Orthorhombic Mn2Co3CuNi2 from first principles

Mn2Co3CuNi2 was modelled from WCo2Ni (P4/mmm) by replacing W by Mn, then replacing 25% of the Co by Cu in an ordered pattern.

How was it computed?
Structure relaxed by PBEsol in the program VASP. Relaxed separately: the machine-learned potential PET-OMat-S and BEEF-vdW (VASP).

Computing times, on virtual CPUs of a shared Intel Xeon server
Method | k-points | One run
PBEsol (VASP) | 10×10×10 | not given
BEEF-vdW (VASP) | 10×10×10 | not given
PET-OMat-S | n/a | under 1 s on 1 CPU
PBEsol+DMFT (w2dynamics) | 10×10×10 | 17 min on 16 CPUs
One run is the wall time to compute the 8-atom cell from scratch, at fixed geometry with those k-points, plus any analysis of its bands, orbitals and charges, which differs between methods. DMFT's k-points and times are for primitive cells, which can have fewer atoms, and one run covers its bands and all the iterations of its loop.

The formation energy's elemental references include antiferromagnetic fcc Mn. BEEF-vdW is a GGA with nonlocal correlation for dispersion forces, fitted with surface chemistry in mind. The density of states is a broadened average over interpolated bands, and can be 20% or more from the value at the Fermi level itself. The spins were started parallel, and another order may lie lower.

Where are the atoms?
The crystal is orthorhombic (Fmmm). Its primitive cell in extended XYZ format, in Å:
8
Lattice="3.4914 2.4255 -2.4255 3.4914 2.5074 2.5074 3.4914 -2.4255 2.4255" pbc="T T T"
Cu 1.746 1.254 1.254
Co 5.237 1.254 1.254
Co 1.746 1.213 -1.213
Co 1.746 -1.213 1.213
Ni 3.491 0.041 2.466
Ni 3.491 2.466 0.041
Mn 0 0 0
Mn 3.491 0 0

What does the calculation predict?
Formation energy (eV/atom): PBEsol gives 0.057, PET-OMat-S gives 0.027
Spin moment per atom (μB): PBEsol gives 1.01, BEEF-vdW gives 1.55
Volume per atom (Å³): PBEsol gives 10.62, PET-OMat-S gives 11.38
Bulk modulus (GPa): PET-OMat-S gives 143
Density of states within 0.4 eV of E_F (states/eV per atom): PBEsol gives 1.41, BEEF-vdW gives 1.22

It has no band gap in PBEsol, and the states at the Fermi level are mainly Co d, Ni d and Mn d. Dynamical mean-field theory (PBEsol+DMFT in w2dynamics; U = 7.3 eV and J = 0.88 eV on Co d; U = 9.4 eV and J = 0.98 eV on Cu d; U = 6 eV and J = 0.76 eV on Mn d; U = 8.5 eV and J = 0.93 eV on Ni d) describes the paramagnet at 600 K. Such results depend on U and J. The paramagnet is a bad metal, in which d electrons of Mn scatter too strongly to form quasiparticles, so it has no mass enhancement. It has unscreened d moments of up to 2.9 μB.

What is known of its stability?
At 0 K, PET-OMat-S finds no imaginary vibration in a supercell of 64 atoms. In PBEsol it is unstable against its elements.